Relaxed structures: TiMnCoGe

In TiMnCoGe, a fraction x of the Ge atoms was replaced by Sn. Every composition used one cell of 16 atoms with 4 of these sites, and the atoms and the lattice relaxed.

TiMnCoGe (F-43m), relaxed in HSE06 (our DFT code):
{"group": "F-43m", "cell": {"a": 5.748}, "sites": [["Co", "4d", 0.25, 0.25, 0.75], ["Ge", "4b", 0, 0, 0.5], ["Mn", "4c", 0.25, 0.25, 0.25], ["Ti", "4a", 0, 0, 0]]}

TiMnCoGe (F-43m), relaxed in PBEsol (our DFT code):
{"group": "F-43m", "cell": {"a": 5.743}, "sites": [["Co", "4d", 0.25, 0.25, 0.75], ["Ge", "4b", 0, 0, 0.5], ["Mn", "4c", 0.25, 0.25, 0.25], ["Ti", "4a", 0, 0, 0]]}

TiMnCoGe (F-43m), relaxed in SOGGA (VASP):
{"group": "F-43m", "cell": {"a": 5.729}, "sites": [["Co", "4d", 0.25, 0.25, 0.75], ["Ge", "4b", 0, 0, 0.5], ["Mn", "4c", 0.25, 0.25, 0.25], ["Ti", "4a", 0, 0, 0]]}

TiMnCoGe (F-43m), relaxed in r2SCAN+rVV10 (our DFT code):
{"group": "F-43m", "cell": {"a": 5.753}, "sites": [["Co", "4d", 0.25, 0.25, 0.75], ["Ge", "4b", 0, 0, 0.5], ["Mn", "4c", 0.25, 0.25, 0.25], ["Ti", "4a", 0, 0, 0]]}

Ti4Mn4Co4SnGe3 (P-43m), relaxed in PBEsol (our DFT code):
{"group": "P-43m", "cell": {"a": 5.809}, "sites": [["Co", "4e", 0.245, 0.245, 0.755], ["Ge", "3d", 0, 0, 0.5], ["Mn", "4e", 0.2447, 0.2447, 0.2447], ["Sn", "1b", 0.5, 0.5, 0.5], ["Ti", "1a", 0, 0, 0], ["Ti", "3c", 0, 0.5, 0.5]]}

Ti4Mn4Co4SnGe3 (P-43m), relaxed in r2SCAN (our DFT code):
{"group": "P-43m", "cell": {"a": 5.836}, "sites": [["Co", "4e", 0.2453, 0.2453, 0.7547], ["Ge", "3d", 0, 0, 0.5], ["Mn", "4e", 0.245, 0.245, 0.245], ["Sn", "1b", 0.5, 0.5, 0.5], ["Ti", "1a", 0, 0, 0], ["Ti", "3c", 0, 0.5, 0.5]]}

Ti4Mn4Co4SnGe3 (P-43m), relaxed in SOGGA (VASP):
{"group": "P-43m", "cell": {"a": 5.794}, "sites": [["Co", "4e", 0.245, 0.245, 0.755], ["Ge", "3d", 0, 0, 0.5], ["Mn", "4e", 0.2447, 0.2447, 0.2447], ["Sn", "1b", 0.5, 0.5, 0.5], ["Ti", "1a", 0, 0, 0], ["Ti", "3c", 0, 0.5, 0.5]]}

Ti4Mn4Co4SnGe3 (P-43m), relaxed in r2SCAN+rVV10 (our DFT code):
{"group": "P-43m", "cell": {"a": 5.82}, "sites": [["Co", "4e", 0.2454, 0.2454, 0.7546], ["Ge", "3d", 0, 0, 0.5], ["Mn", "4e", 0.245, 0.245, 0.245], ["Sn", "1b", 0.5, 0.5, 0.5], ["Ti", "1a", 0, 0, 0], ["Ti", "3c", 0, 0.5, 0.5]]}

Ti2Mn2Co2SnGe (P-4m2), relaxed in HSE06 (our DFT code):
{"group": "P-4m2", "cell": {"a": 4.152, "c": 5.891}, "sites": [["Co", "2g", 0, 0.5, 0.2406], ["Ge", "1b", 0.5, 0.5, 0], ["Mn", "2g", 0, 0.5, 0.7601], ["Sn", "1d", 0, 0, 0.5], ["Ti", "1a", 0, 0, 0], ["Ti", "1c", 0.5, 0.5, 0.5]]}

Ti2Mn2Co2SnGe (P-4m2), relaxed in PBEsol (our DFT code):
{"group": "P-4m2", "cell": {"a": 4.145, "c": 5.891}, "sites": [["Co", "2g", 0, 0.5, 0.2392], ["Ge", "1b", 0.5, 0.5, 0], ["Mn", "2g", 0, 0.5, 0.7614], ["Sn", "1d", 0, 0, 0.5], ["Ti", "1a", 0, 0, 0], ["Ti", "1c", 0.5, 0.5, 0.5]]}

Ti2Mn2Co2SnGe (P-4m2), relaxed in r2SCAN (our DFT code):
{"group": "P-4m2", "cell": {"a": 4.167, "c": 5.915}, "sites": [["Co", "2g", 0, 0.5, 0.2399], ["Ge", "1b", 0.5, 0.5, 0], ["Mn", "2g", 0, 0.5, 0.7608], ["Sn", "1d", 0, 0, 0.5], ["Ti", "1a", 0, 0, 0], ["Ti", "1c", 0.5, 0.5, 0.5]]}

Ti2Mn2Co2SnGe (P-4m2), relaxed in SOGGA (VASP):
{"group": "P-4m2", "cell": {"a": 4.135, "c": 5.877}, "sites": [["Co", "2g", 0, 0.5, 0.2392], ["Ge", "1b", 0.5, 0.5, 0], ["Mn", "2g", 0, 0.5, 0.7613], ["Sn", "1d", 0, 0, 0.5], ["Ti", "1a", 0, 0, 0], ["Ti", "1c", 0.5, 0.5, 0.5]]}

Ti2Mn2Co2SnGe (P-4m2), relaxed in r2SCAN+rVV10 (our DFT code):
{"group": "P-4m2", "cell": {"a": 4.155, "c": 5.899}, "sites": [["Co", "2g", 0, 0.5, 0.24], ["Ge", "1b", 0.5, 0.5, 0], ["Mn", "2g", 0, 0.5, 0.7607], ["Sn", "1d", 0, 0, 0.5], ["Ti", "1a", 0, 0, 0], ["Ti", "1c", 0.5, 0.5, 0.5]]}

Ti4Mn4Co4Sn3Ge (P-43m), relaxed in PBEsol (our DFT code):
{"group": "P-43m", "cell": {"a": 5.932}, "sites": [["Co", "4e", 0.2441, 0.2441, 0.2441], ["Ge", "1a", 0, 0, 0], ["Mn", "4e", 0.2437, 0.2437, 0.7563], ["Sn", "3c", 0, 0.5, 0.5], ["Ti", "1b", 0.5, 0.5, 0.5], ["Ti", "3d", 0, 0, 0.5]]}

Ti4Mn4Co4Sn3Ge (P-43m), relaxed in r2SCAN (our DFT code):
{"group": "P-43m", "cell": {"a": 5.963}, "sites": [["Co", "4e", 0.2446, 0.2446, 0.2446], ["Ge", "1a", 0, 0, 0], ["Mn", "4e", 0.2441, 0.2441, 0.7559], ["Sn", "3c", 0, 0.5, 0.5], ["Ti", "1b", 0.5, 0.5, 0.5], ["Ti", "3d", 0, 0, 0.5]]}

Ti4Mn4Co4Sn3Ge (P-43m), relaxed in SOGGA (VASP):
{"group": "P-43m", "cell": {"a": 5.918}, "sites": [["Co", "4e", 0.2442, 0.2442, 0.2442], ["Ge", "1a", 0, 0, 0], ["Mn", "4e", 0.2438, 0.2438, 0.7562], ["Sn", "3c", 0, 0.5, 0.5], ["Ti", "1b", 0.5, 0.5, 0.5], ["Ti", "3d", 0, 0, 0.5]]}

Ti4Mn4Co4Sn3Ge (P-43m), relaxed in r2SCAN+rVV10 (our DFT code):
{"group": "P-43m", "cell": {"a": 5.946}, "sites": [["Co", "4e", 0.2446, 0.2446, 0.2446], ["Ge", "1a", 0, 0, 0], ["Mn", "4e", 0.2442, 0.2442, 0.7558], ["Sn", "3c", 0, 0.5, 0.5], ["Ti", "1b", 0.5, 0.5, 0.5], ["Ti", "3d", 0, 0, 0.5]]}

TiMnCoSn (F-43m), relaxed in HSE06 (our DFT code):
{"group": "F-43m", "cell": {"a": 6.0}, "sites": [["Co", "4d", 0.25, 0.25, 0.75], ["Mn", "4c", 0.25, 0.25, 0.25], ["Sn", "4b", 0, 0, 0.5], ["Ti", "4a", 0, 0, 0]]}

TiMnCoSn (F-43m), relaxed in PBEsol (our DFT code):
{"group": "F-43m", "cell": {"a": 5.991}, "sites": [["Co", "4d", 0.25, 0.25, 0.75], ["Mn", "4c", 0.25, 0.25, 0.25], ["Sn", "4b", 0, 0, 0.5], ["Ti", "4a", 0, 0, 0]]}

TiMnCoSn (F-43m), relaxed in SOGGA (VASP):
{"group": "F-43m", "cell": {"a": 5.977}, "sites": [["Co", "4d", 0.25, 0.25, 0.75], ["Mn", "4c", 0.25, 0.25, 0.25], ["Sn", "4b", 0, 0, 0.5], ["Ti", "4a", 0, 0, 0]]}

TiMnCoSn (F-43m), relaxed in r2SCAN+rVV10 (our DFT code):
{"group": "F-43m", "cell": {"a": 6.006}, "sites": [["Co", "4d", 0.25, 0.25, 0.75], ["Mn", "4c", 0.25, 0.25, 0.25], ["Sn", "4b", 0, 0, 0.5], ["Ti", "4a", 0, 0, 0]]}
